Relaxed structures: TaCo2Al

Biaxial strain was applied to TaCo2Al in the (110) plane. Positive strain is tensile. The atoms and the rest of the lattice relaxed, so that the only stress is the imposed one.

TaCo2Al (Fm-3m), spin-polarized, relaxed in PBEsol (VASP):
{"group": "Fm-3m", "cell": {"a": 5.887}, "sites": [["Al", "4b", 0, 0, 0.5], ["Co", "8c", 0.25, 0.25, 0.25], ["Ta", "4a", 0, 0, 0]]}

TaCo2Al (Fm-3m), spin-polarized, relaxed in WC (GPAW):
{"group": "Fm-3m", "cell": {"a": 5.906}, "sites": [["Al", "4b", 0, 0, 0.5], ["Co", "8c", 0.25, 0.25, 0.25], ["Ta", "4a", 0, 0, 0]]}

TaCo2Al (Fm-3m), spin-polarized, relaxed in OFR2 (VASP):
{"group": "Fm-3m", "cell": {"a": 5.891}, "sites": [["Al", "4b", 0, 0, 0.5], ["Co", "8c", 0.25, 0.25, 0.25], ["Ta", "4a", 0, 0, 0]]}

TaCo2Al (Fm-3m), -2% biaxial strain in the (110) plane, spin-polarized, relaxed in PBEsol (VASP):
{"group": "Immm", "cell": {"a": 4.08, "b": 4.225, "c": 5.769}, "sites": [["Al", "2c", 0, 0, 0.5], ["Co", "4j", 0, 0.5, 0.2484], ["Ta", "2a", 0, 0, 0]]}

TaCo2Al (Fm-3m), -2% biaxial strain in the (110) plane, spin-polarized, relaxed in OFR2 (VASP):
{"group": "Immm", "cell": {"a": 4.083, "b": 4.224, "c": 5.774}, "sites": [["Al", "2c", 0, 0, 0.5], ["Co", "4j", 0, 0.5, 0.2484], ["Ta", "2a", 0, 0, 0]]}

TaCo2Al (Fm-3m), -1% biaxial strain in the (110) plane, spin-polarized, relaxed in PBEsol (VASP):
{"group": "Immm", "cell": {"a": 4.121, "b": 4.194, "c": 5.828}, "sites": [["Al", "2c", 0, 0, 0.5], ["Co", "4j", 0, 0.5, 0.2492], ["Ta", "2a", 0, 0, 0]]}

TaCo2Al (Fm-3m), -1% biaxial strain in the (110) plane, spin-polarized, relaxed in OFR2 (VASP):
{"group": "Immm", "cell": {"a": 4.124, "b": 4.195, "c": 5.833}, "sites": [["Al", "2c", 0, 0, 0.5], ["Co", "4j", 0, 0.5, 0.2492], ["Ta", "2a", 0, 0, 0]]}

TaCo2Al (Fm-3m), +1% biaxial strain in the (110) plane, spin-polarized, relaxed in PBEsol (VASP):
{"group": "Immm", "cell": {"a": 4.132, "b": 4.204, "c": 5.946}, "sites": [["Al", "2c", 0, 0, 0.5], ["Co", "4j", 0, 0.5, 0.2492], ["Ta", "2a", 0, 0, 0]]}

TaCo2Al (Fm-3m), +1% biaxial strain in the (110) plane, spin-polarized, relaxed in OFR2 (VASP):
{"group": "Immm", "cell": {"a": 4.137, "b": 4.208, "c": 5.95}, "sites": [["Al", "2c", 0, 0, 0.5], ["Co", "4j", 0, 0.5, 0.2493], ["Ta", "2a", 0, 0, 0]]}

TaCo2Al (Fm-3m), +2% biaxial strain in the (110) plane, spin-polarized, relaxed in PBEsol (VASP):
{"group": "Immm", "cell": {"a": 4.101, "b": 4.246, "c": 6.005}, "sites": [["Al", "2c", 0, 0, 0.5], ["Co", "4j", 0, 0.5, 0.2485], ["Ta", "2a", 0, 0, 0]]}

TaCo2Al (Fm-3m), +2% biaxial strain in the (110) plane, spin-polarized, relaxed in WC (GPAW):
{"group": "Immm", "cell": {"a": 4.115, "b": 4.26, "c": 6.025}, "sites": [["Al", "2c", 0, 0, 0.5], ["Co", "4j", 0, 0.5, 0.2484], ["Ta", "2a", 0, 0, 0]]}

TaCo2Al (Fm-3m), +2% biaxial strain in the (110) plane, spin-polarized, relaxed in OFR2 (VASP):
{"group": "Immm", "cell": {"a": 4.108, "b": 4.249, "c": 6.009}, "sites": [["Al", "2c", 0, 0, 0.5], ["Co", "4j", 0, 0.5, 0.2486], ["Ta", "2a", 0, 0, 0]]}

TaCo2Al (Fm-3m), +2% biaxial strain in the (110) plane, other dimensions held, spin-polarized, relaxed in PBEsol (VASP):
{"group": "Immm", "cell": {"a": 4.163, "b": 4.246, "c": 6.005}, "sites": [["Al", "2c", 0, 0, 0.5], ["Co", "4j", 0, 0.5, 0.2492], ["Ta", "2a", 0, 0, 0]]}

TaCo2Al (Fm-3m), +2% biaxial strain in the (110) plane, other dimensions held, spin-polarized, relaxed in OFR2 (VASP):
{"group": "Immm", "cell": {"a": 4.166, "b": 4.249, "c": 6.009}, "sites": [["Al", "2c", 0, 0, 0.5], ["Co", "4j", 0, 0.5, 0.2492], ["Ta", "2a", 0, 0, 0]]}
